Relaxed structures: FeCoPtNi

A uniaxial stress strained FeCoPtNi along [100]. Positive strain is tensile. Indices refer to the conventional cell of the ordered crystal (Pm). The atoms and the rest of the lattice relaxed, so that the only stress is the imposed one.

FeCoPtNi (Pm), -0.75% uniaxial strain along [100], spin-polarized, relaxed in PBEsol (VASP):
{"group": "Pm", "cell": {"a": 6.942, "b": 2.62, "c": 8.587, "beta": 113.81}, "sites": [["Co", "1b", 0.3393, 0.5, 0.1791], ["Co", "1b", 0.4876, 0.5, 0.4993], ["Co", "1b", 0.6544, 0.5, 0.8197], ["Fe", "1a", 0.1704, 0, 0.3318], ["Fe", "1a", 0.3343, 0, 0.6657], ["Fe", "1a", 0.6606, 0, 0.3353], ["Ni", "1b", 0.0144, 0.5, 0.4956], ["Ni", "1b", 0.1683, 0.5, 0.8254], ["Ni", "1b", 0.8395, 0.5, 0.185], ["Pt", "1a", 0.5024, 0, 0.0013], ["Pt", "1a", 0.8288, 0, 0.6552], ["Pt", "1a", 0, 0, 0.0065]]}

FeCoPtNi (Pm), -1.5% uniaxial strain along [100], spin-polarized, relaxed in PBEsol (VASP):
{"group": "Pm", "cell": {"a": 6.89, "b": 2.627, "c": 8.604, "beta": 113.58}, "sites": [["Co", "1b", 0.161, 0.5, 0.822], ["Co", "1b", 0.8354, 0.5, 0.182], ["Co", "1b", 0.9872, 0.5, 0.5005], ["Fe", "1a", 0.3239, 0, 0.6643], ["Fe", "1a", 0.6672, 0, 0.3335], ["Fe", "1a", 0.8405, 0, 0.6688], ["Ni", "1b", 0.3421, 0.5, 0.1735], ["Ni", "1b", 0.5202, 0.5, 0.5048], ["Ni", "1b", 0.6535, 0.5, 0.8132], ["Pt", "1a", 0.1746, 0, 0.3452], ["Pt", "1a", 0.5024, 0, 0.9985], ["Pt", "1a", 0.9919, 0, 0.9937]]}

FeCoPtNi (Pm), -2.25% uniaxial strain along [100], spin-polarized, relaxed in PBEsol (VASP):
{"group": "Pm", "cell": {"a": 6.837, "b": 2.635, "c": 8.62, "beta": 113.29}, "sites": [["Co", "1b", 0.1621, 0.5, 0.8234], ["Co", "1b", 0.8362, 0.5, 0.184], ["Co", "1b", 0.986, 0.5, 0.5002], ["Fe", "1a", 0.3222, 0, 0.6639], ["Fe", "1a", 0.6656, 0, 0.3327], ["Fe", "1a", 0.8425, 0, 0.6694], ["Ni", "1b", 0.3412, 0.5, 0.1721], ["Ni", "1b", 0.5218, 0.5, 0.5053], ["Ni", "1b", 0.6524, 0.5, 0.8112], ["Pt", "1a", 0.1759, 0, 0.3455], ["Pt", "1a", 0.5042, 0, 0.9984], ["Pt", "1a", 0.9899, 0, 0.9939]]}

FeCoPtNi (Pm), -2.25% uniaxial strain along [100], other dimensions held, spin-polarized, relaxed in PBEsol (VASP):
{"group": "Pm", "cell": {"a": 6.837, "b": 2.613, "c": 8.538, "beta": 113.54}, "sites": [["Co", "1b", 0.3395, 0.5, 0.1791], ["Co", "1b", 0.4864, 0.5, 0.4991], ["Co", "1b", 0.6533, 0.5, 0.8184], ["Fe", "1a", 0.1711, 0, 0.3313], ["Fe", "1a", 0.3337, 0, 0.666], ["Fe", "1a", 0.6602, 0, 0.3358], ["Ni", "1b", 0.0153, 0.5, 0.4951], ["Ni", "1b", 0.1688, 0.5, 0.8259], ["Ni", "1b", 0.8402, 0.5, 0.1866], ["Pt", "1a", 0.5036, 0, 0.0018], ["Pt", "1a", 0.8294, 0, 0.6549], ["Pt", "1a", 0.9986, 0, 0.0061]]}
